Relaxed structures: CrP2Se6

Biaxial strain was applied to CrP2Se6 in the (0001) plane. Positive strain is tensile. Indices refer to the conventional cell of the ordered crystal (R3). The atoms and the rest of the lattice relaxed, so that the only stress is the imposed one.

CrP2Se6 (R3), spin-polarized, relaxed in r2SCAN+rVV10 (VASP):
{"group": "R3", "cell": {"a": 6.157, "c": 19.95}, "sites": [["Cr", "3a", 0, 0, 0.0003], ["P", "3a", 0, 0, 0.278], ["P", "3a", 0, 0, 0.3875], ["Se", "9b", 0.002, 0.6936, 0.9163], ["Se", "9b", 0.0026, 0.3105, 0.0835]]}

CrP2Se6 (R3), spin-polarized, relaxed in rev-vdW-DF2 (VASP):
{"group": "R3", "cell": {"a": 6.19, "c": 19.562}, "sites": [["Cr", "3a", 0, 0, 0.0004], ["P", "3a", 0, 0, 0.2765], ["P", "3a", 0, 0, 0.3885], ["Se", "9b", 0.0005, 0.3033, 0.0847], ["Se", "9b", 0.0326, 0.6674, 0.5818]]}

CrP2Se6 (R3), -3% biaxial strain in the (0001) plane, spin-polarized, relaxed in r2SCAN+rVV10 (VASP):
{"group": "R3", "cell": {"a": 5.973, "c": 20.277}, "sites": [["Cr", "3a", 0, 0, 0.9999], ["P", "3a", 0, 0, 0.6132], ["P", "3a", 0, 0, 0.7213], ["Se", "9b", 0.0095, 0.3162, 0.9166], ["Se", "9b", 0.0107, 0.6946, 0.0836]]}

CrP2Se6 (R3), -3% biaxial strain in the (0001) plane, spin-polarized, relaxed in rev-vdW-DF2 (VASP):
{"group": "R3", "cell": {"a": 6.005, "c": 19.916}, "sites": [["Cr", "3a", 0, 0, 0.9998], ["P", "3a", 0, 0, 0.6122], ["P", "3a", 0, 0, 0.7227], ["Se", "9b", 0.0125, 0.3128, 0.9154], ["Se", "9b", 0.0143, 0.7017, 0.0846]]}

CrP2Se6 (R3), -1.5% biaxial strain in the (0001) plane, spin-polarized, relaxed in r2SCAN+rVV10 (VASP):
{"group": "R3", "cell": {"a": 6.065, "c": 20.095}, "sites": [["Cr", "3a", 0, 0, 0.9998], ["P", "3a", 0, 0, 0.6128], ["P", "3a", 0, 0, 0.7217], ["Se", "9b", 0.0036, 0.3124, 0.9166], ["Se", "9b", 0.0045, 0.6929, 0.0836]]}

CrP2Se6 (R3), -1.5% biaxial strain in the (0001) plane, spin-polarized, relaxed in rev-vdW-DF2 (VASP):
{"group": "R3", "cell": {"a": 6.097, "c": 19.714}, "sites": [["Cr", "3a", 0, 0, 0.9997], ["P", "3a", 0, 0, 0.6118], ["P", "3a", 0, 0, 0.7232], ["Se", "9b", 0.006, 0.308, 0.9153], ["Se", "9b", 0.0076, 0.7004, 0.0848]]}

CrP2Se6 (R3), +1.5% biaxial strain in the (0001) plane, spin-polarized, relaxed in r2SCAN+rVV10 (VASP):
{"group": "R3", "cell": {"a": 6.25, "c": 19.824}, "sites": [["Cr", "3a", 0, 0, 0.0004], ["P", "3a", 0, 0, 0.2777], ["P", "3a", 0, 0, 0.3878], ["Se", "9b", 0.0089, 0.6992, 0.9162], ["Se", "9b", 0.0091, 0.312, 0.0836]]}

CrP2Se6 (R3), +1.5% biaxial strain in the (0001) plane, spin-polarized, relaxed in rev-vdW-DF2 (VASP):
{"group": "R3", "cell": {"a": 6.283, "c": 19.435}, "sites": [["Cr", "3a", 0, 0, 0.0004], ["P", "3a", 0, 0, 0.2763], ["P", "3a", 0, 0, 0.3888], ["Se", "9b", 0.0066, 0.7051, 0.915], ["Se", "9b", 0.0075, 0.3043, 0.0849]]}

CrP2Se6 (R3), +3% biaxial strain in the (0001) plane, spin-polarized, relaxed in r2SCAN+rVV10 (VASP):
{"group": "R3", "cell": {"a": 6.342, "c": 19.707}, "sites": [["Cr", "3a", 0, 0, 0.9996], ["P", "3a", 0, 0, 0.6119], ["P", "3a", 0, 0, 0.7226], ["Se", "9b", 0.0356, 0.3532, 0.5829], ["Se", "9b", 0.0382, 0.6826, 0.7507]]}

CrP2Se6 (R3), +3% biaxial strain in the (0001) plane, spin-polarized, relaxed in rev-vdW-DF2 (VASP):
{"group": "R3", "cell": {"a": 6.376, "c": 19.334}, "sites": [["Cr", "3a", 0, 0, 0.0005], ["P", "3a", 0, 0, 0.276], ["P", "3a", 0, 0, 0.3891], ["Se", "9b", 0.0141, 0.7119, 0.9148], ["Se", "9b", 0.0148, 0.3051, 0.085]]}

CrP2Se6 (R3), +3% biaxial strain in the (0001) plane, other dimensions held, spin-polarized, relaxed in r2SCAN+rVV10 (VASP):
{"group": "R3", "cell": {"a": 6.342, "c": 19.946}, "sites": [["Cr", "3a", 0, 0, 0.9997], ["P", "3a", 0, 0, 0.6125], ["P", "3a", 0, 0, 0.7219], ["Se", "9b", 0.0374, 0.3538, 0.5836], ["Se", "9b", 0.0394, 0.6836, 0.75]]}

CrP2Se6 (R3), +3% biaxial strain in the (0001) plane, other dimensions held, spin-polarized, relaxed in rev-vdW-DF2 (VASP):
{"group": "R3", "cell": {"a": 6.376, "c": 19.562}, "sites": [["Cr", "3a", 0, 0, 0.0005], ["P", "3a", 0, 0, 0.2767], ["P", "3a", 0, 0, 0.3885], ["Se", "9b", 0.0154, 0.7138, 0.9154], ["Se", "9b", 0.0159, 0.3047, 0.0844]]}
